Tetragonal LiNi2FeO4 from first principles

The starting structure is that of LiPd2BiO4 (P4/nmm), with Bi replaced by Fe, and Pd replaced by Ni.

Method
VASP relaxed the atoms and the lattice in PBE+U, with PBE PAW potentials (Li_sv, O, Fe_pv, Ni_pv), a 520 eV cutoff, Gaussian smearing of 0.05 eV, U = 5.3 eV on Fe d, U = 6.2 eV on Ni d and 3×3×7 k-points along the computed cell's own vectors. r2SCAN was run once at that geometry, with no U, from the same starting spins. The spins are collinear and spin–orbit coupling is left out, so no moment has an orbital part. An atom's moment is the part within a sphere round it, so the atoms' moments needn't add up to the cell's. In a test, such moments on V to Ni lay typically 0.2 to 0.4 μB from measured ordered moments. In a test, a search of spin orders like the one below ended with antiparallel spins for three in four known antiferromagnets, and with parallel ones for seven in eight ferromagnets.

Computing times, on virtual CPUs of a shared Intel Xeon server
Method | k-points | Work | Runs | Total CPU time
PBE+U (VASP) | 3×3×7 | 1 cell of 16 atoms, relaxed | 17 | 7.3 h
r2SCAN (VASP) | 3×3×7 | 1 cell of 16 atoms, fixed geometry | 1 | 2.1 h
A total includes any relaxation, mostly from another method's geometry, and further runs for band edges, spin states, other properties or references, whose cells and meshes can differ.

The atoms moved far, or the cell changed much in shape, as it relaxed. So its bonds may not be those of the starting structure. The relaxed crystal lies within 0.1 Å of the higher symmetry P4/nmm. In a test of crystals so near a higher symmetry, about one in twenty had stopped over 1 meV per atom short of its minimum. The PBE+U formation energy is against the pure elements, each relaxed by the same method but with no U on Fe or Ni. It includes the fitted corrections of Wang et al. (2021) that the Materials Project uses: −0.687 eV for each O, −2.256 eV for each Fe and −2.541 eV for each Ni. In a test on known compounds, such values lay typically 0.05 eV per atom from measured enthalpies, and over 0.18 in one case of ten. It doesn't show whether the crystal is stable against other compounds.

Structure
The crystal is tetragonal (P-421m). Its 16-atom cell in extended XYZ format, in Å:
16
Lattice="7.2843 0 0 0 7.2843 0 0 0 3.3913" pbc="T T T"
Li 0 0 1.696
Li 3.642 3.642 1.696
O 1.79 0.002 2.531
O 0.002 5.494 0.86
O 5.494 7.282 2.531
O 1.852 3.644 0.86
O 7.282 1.79 0.86
O 3.64 1.852 2.531
O 5.432 3.64 0.86
O 3.644 5.432 2.531
Fe 0 3.642 1.001
Fe 3.642 0 2.39
Ni 1.826 1.816 0.013
Ni 1.816 5.458 3.379
Ni 5.458 5.469 0.013
Ni 5.469 1.826 3.379

Spin moments in μB, in the same order of atoms:
PBE+U: 0.00 0.00 0.01 −0.01 0.01 −0.01 −0.01 0.01 −0.01 0.01 2.98 −2.98 1.76 −1.76 1.76 −1.76
r2SCAN: 0.00 0.00 −0.04 0.04 −0.04 0.04 0.04 −0.04 0.04 −0.04 2.76 −2.76 1.60 −1.60 1.60 −1.60

Results
Property | Method and value
Net spin moment of the 16-atom cell | PBE+U gives 0.00 μB, r2SCAN gives 0.00 μB
Formation energy | PBE+U gives −1.323 eV/atom
Volume | PBE+U gives 11.25 Å³ per atom

In PBE+U the state given has antiparallel spins that cancel, and a gap at the computed k-points. Its spins started with sizes of 5 μB on Fe and 3 μB on Ni. The crystal was first relaxed from a start with parallel spins, and two other patterns of signs were then tried at that geometry. The lower lay 17 meV per atom of Fe or Ni below the first state, so it was relaxed in its turn and is the one given. The first had parallel spins, with a net moment of 14.00 μB for this cell. An order that wasn't tried may lie lower. The relaxation kept the symmetry of the atoms and their starting spins. Any distortions of under 0.02 Å were then averaged out. The crystal started in the space group P4/nmm and ended in P-421m. That change may belong to this one state at 0 K, and need not be seen in a sample.